Relaxed structures: GeBiSb3Te7

In GeBiSb3Te7, one Ge atom in 4 was replaced by Ga or Sn. All runs used one cell of 48 atoms, in which the atoms and the lattice relaxed.

Ga substituting for Ge in GeBiSb3Te7 (P3m1), 1 in 4, relaxed in rVV10:
{"group": "P3m1", "cell": {"a": 8.787, "c": 23.984}, "sites": [["Bi", "1b", "1/3", "2/3", 0.9157], ["Bi", "3d", "1/3", "1/6", 0.9152], ["Ga", "1a", 0, 0, 0.4992], ["Ge", "3d", 0.0001, 0.5, 0.4994], ["Sb", "1b", "1/3", "2/3", 0.6518], ["Sb", "1c", "2/3", "1/3", 0.0874], ["Sb", "1c", "2/3", "1/3", 0.3467], ["Sb", "3d", 0.1667, 0.3334, 0.0875], ["Sb", "3d", 0.1673, 0.3347, 0.3423], ["Sb", "3d", 0.3347, 0.1673, 0.6563], ["Te", "1a", 0, 0, 0.0033], ["Te", "1a", 0, 0, 0.2712], ["Te", "1a", 0, 0, 0.7271], ["Te", "1b", "1/3", "2/3", 0.1589], ["Te", "1b", "1/3", "2/3", 0.4275], ["Te", "1c", "2/3", "1/3", 0.5707], ["Te", "1c", "2/3", "1/3", 0.8404], ["Te", "3d", 0.0005, 0.5003, 0.2717], ["Te", "3d", 0.167, 0.3341, 0.8403], ["Te", "3d", 0.1681, 0.3362, 0.5709], ["Te", "3d", 0.3339, 0.1669, 0.1591], ["Te", "3d", 0.3362, 0.1681, 0.4273], ["Te", "3d", 0.5, 0, 0.0034], ["Te", "3d", 0.5003, 0.0006, 0.7266]]}

Sn substituting for Ge in GeBiSb3Te7 (P3m1), 1 in 4, relaxed in rVV10:
{"group": "P3m1", "cell": {"a": 8.821, "c": 24.044}, "sites": [["Bi", "1b", "1/3", "2/3", 0.9159], ["Bi", "3d", 0.3332, 0.1666, 0.9161], ["Ge", "3d", 0.0001, 0.5001, 0.4994], ["Sb", "1b", "1/3", "2/3", 0.6572], ["Sb", "1c", "2/3", "1/3", 0.0868], ["Sb", "1c", "2/3", "1/3", 0.3413], ["Sb", "3d", 0.1667, 0.3333, 0.0867], ["Sb", "3d", 0.1676, 0.3351, 0.3419], ["Sb", "3d", 0.3351, 0.1676, 0.6566], ["Sn", "1a", 0, 0, 0.4992], ["Te", "1a", 0, 0, 0.0034], ["Te", "1a", 0, 0, 0.2718], ["Te", "1a", 0, 0, 0.7266], ["Te", "1b", "1/3", "2/3", 0.1575], ["Te", "1b", "1/3", "2/3", 0.4276], ["Te", "1c", "2/3", "1/3", 0.5706], ["Te", "1c", "2/3", "1/3", 0.842], ["Te", "3d", 0, 0.5, 0.0034], ["Te", "3d", 0.0026, 0.5013, 0.2707], ["Te", "3d", 0.1666, 0.3331, 0.8415], ["Te", "3d", 0.1714, 0.3427, 0.5728], ["Te", "3d", 0.3332, 0.1666, 0.1578], ["Te", "3d", 0.3426, 0.1713, 0.4254], ["Te", "3d", 0.5013, 0.0026, 0.7277]]}
